Relaxed structures: InP

One point defect at a time was put into InP: P vacancy; P-on-In antisite. The perfect cell has 32 atoms. Its lattice was held, and the atoms relaxed.

A neutral P-on-In antisite in InP (F-43m), 32-atom cell, relaxed in PBEsol (GPAW):
{"group": "I-43m", "cell": {"a": 11.739}, "sites": [["In", "6b", 0, 0, 0.5], ["In", "24g", 0.0006, 0.2484, 0.7516], ["P", "2a", 0, 0, 0], ["P", "8c", 0.1192, 0.1192, 0.1192], ["P", "24g", 0.1246, 0.3742, 0.3742]]}
